Relaxed structures: AlScInN3

One point defect at a time was put into AlScInN3: N vacancy (next to 3 In and 3 Sc); Al vacancy; H interstitial. The perfect cell has 24 atoms. Its lattice was held, and the atoms relaxed.

A neutral N vacancy (next to 3 In and 3 Sc) in AlScInN3 (P3m1), 24-atom cell, spin-polarized, relaxed in PBE (VASP):
{"group": "P3m1", "cell": {"a": 6.301, "c": 7.69}, "sites": [["Al", "1a", 0, 0, 0.3257], ["Al", "3d", 0.5026, 0.0052, 0.3322], ["In", "1b", "1/3", "2/3", 0.6578], ["In", "3d", 0.3229, 0.1615, 0.6672], ["N", "1b", "1/3", "2/3", 0.1779], ["N", "1c", "2/3", "1/3", 0.4751], ["N", "3d", 0.0012, 0.5006, 0.8432], ["N", "3d", 0.1681, 0.3362, 0.4658], ["N", "3d", 0.3331, 0.1665, 0.1792], ["Sc", "1c", "2/3", "1/3", 0.0092], ["Sc", "3d", 0.1713, 0.3426, 0.0156]]}

A neutral Al vacancy in AlScInN3 (P3m1), 24-atom cell, spin-polarized, relaxed in PBE (VASP):
{"group": "P3m1", "cell": {"a": 6.301, "c": 7.69}, "sites": [["Al", "3d", 0.5028, 0.0056, 0.3255], ["In", "1b", "1/3", "2/3", 0.6781], ["In", "3d", 0.328, 0.164, 0.6541], ["N", "1a", 0, 0, 0.8428], ["N", "1b", "1/3", "2/3", 0.1765], ["N", "1c", "2/3", "1/3", 0.4735], ["N", "3d", 0.1826, 0.3651, 0.4774], ["N", "3d", 0.3547, 0.1773, 0.1757], ["N", "3d", 0.5002, 0.0003, 0.8433], ["Sc", "1c", "2/3", "1/3", 0.9999], ["Sc", "3d", 0.1633, 0.3267, 0.0239]]}

A neutral H interstitial in AlScInN3 (P3m1), 24-atom cell, relaxed in PBE (VASP):
25
Lattice="3.1507 -5.4571 0 -6.3013 0 0 0 0 -7.6896" pbc="T T T"
N 1.625 -4.51 -6.458
N -3.096 -1.772 -6.458
N 0.049 -1.774 -6.466
N -1.51 -4.513 -6.45
In -3.087 -3.602 -5.089
In 0.061 -3.565 -5.094
In -4.696 -0.889 -5.094
In -1.519 -0.869 -5.114
N -0.127 -5.311 -3.71
N -3.156 -5.394 -3.613
N -4.669 -2.689 -3.596
N -1.57 -2.646 -3.613
H -2.619 -0.234 -3
Al -1.536 -4.497 -2.488
Al 0.02 -1.758 -2.499
Al 1.776 -4.359 -2.421
Al -3.151 -1.978 -2.421
N -1.562 -0.844 -1.454
N -3.074 -3.609 -1.366
N 0.066 -3.591 -1.413
N -4.671 -0.881 -1.413
Sc 0.054 -5.415 -0.093
Sc -3.088 -5.421 -0.046
Sc -4.69 -2.676 -0.015
Sc -1.512 -2.691 -0.046
